Relaxed structures: VSe2

Biaxial strain was applied to a sheet of VSe2 in its plane. Positive strain is tensile. Only the atoms relaxed in the strained cells.

A sheet of VSe2, +0.5% biaxial strain in its plane, spin-polarized, not the ground state, relaxed in PBEsol (GPAW):
3
Lattice="3.2816 0 0 -1.6408 2.842 0 0 0 16.1494" pbc="T T F"
Se 1.641 0.947 6.497
V 0 0 8.075
Se 0 1.895 9.652

A sheet of VSe2, +0.5% biaxial strain in its plane, spin-polarized, not the ground state, relaxed in PBE (VASP):
3
Lattice="3.362 0 0 -1.681 2.9116 0 0 0 16.1494" pbc="T T F"
Se 1.681 0.971 6.502
V 0 0 8.075
Se 0 1.941 9.647

A sheet of VSe2, +0.5% biaxial strain in its plane, spin-polarized, not the ground state, relaxed in r2SCAN (VASP) (doubtful):
3
Lattice="3.4334 0 0 -1.7167 2.9734 0 0 0 16.1494" pbc="T T F"
Se 1.717 0.991 6.547
V 0 0 8.075
Se 0 1.982 9.602

A sheet of VSe2, +1% biaxial strain in its plane, spin-polarized, not the ground state, relaxed in PBEsol (GPAW):
3
Lattice="3.298 0 0 -1.649 2.8561 0 0 0 16.1494" pbc="T T F"
Se 1.649 0.952 6.503
V 0 0 8.075
Se 0 1.904 9.646

A sheet of VSe2, +1% biaxial strain in its plane, spin-polarized, not the ground state, relaxed in PBE (VASP):
3
Lattice="3.3788 0 0 -1.6894 2.9261 0 0 0 16.1494" pbc="T T F"
Se 1.689 0.975 6.509
V 0 0 8.075
Se 0 1.951 9.641

A sheet of VSe2, +1% biaxial strain in its plane, spin-polarized, not the ground state, relaxed in r2SCAN (VASP) (doubtful):
3
Lattice="3.4504 0 0 -1.7252 2.9882 0 0 0 16.1494" pbc="T T F"
Se 1.725 0.996 6.553
V 0 0 8.075
Se 0 1.992 9.596

A sheet of VSe2, +1.5% biaxial strain in its plane, spin-polarized, not the ground state, relaxed in PBEsol (GPAW):
3
Lattice="3.3143 0 0 -1.6571 2.8703 0 0 0 16.1494" pbc="T T F"
Se 1.657 0.957 6.509
V 0 0 8.075
Se 0 1.914 9.64

A sheet of VSe2, +1.5% biaxial strain in its plane, spin-polarized, not the ground state, relaxed in PBE (VASP):
3
Lattice="3.3955 0 0 -1.6977 2.9406 0 0 0 16.1494" pbc="T T F"
Se 1.698 0.98 6.515
V 0 0 8.075
Se 0 1.96 9.634

A sheet of VSe2, +1.5% biaxial strain in its plane, spin-polarized, not the ground state, relaxed in r2SCAN (VASP) (doubtful):
3
Lattice="3.4675 0 0 -1.7338 3.003 0 0 0 16.1494" pbc="T T F"
Se 1.734 1.001 6.56
V 0 0 8.075
Se 0 2.002 9.59
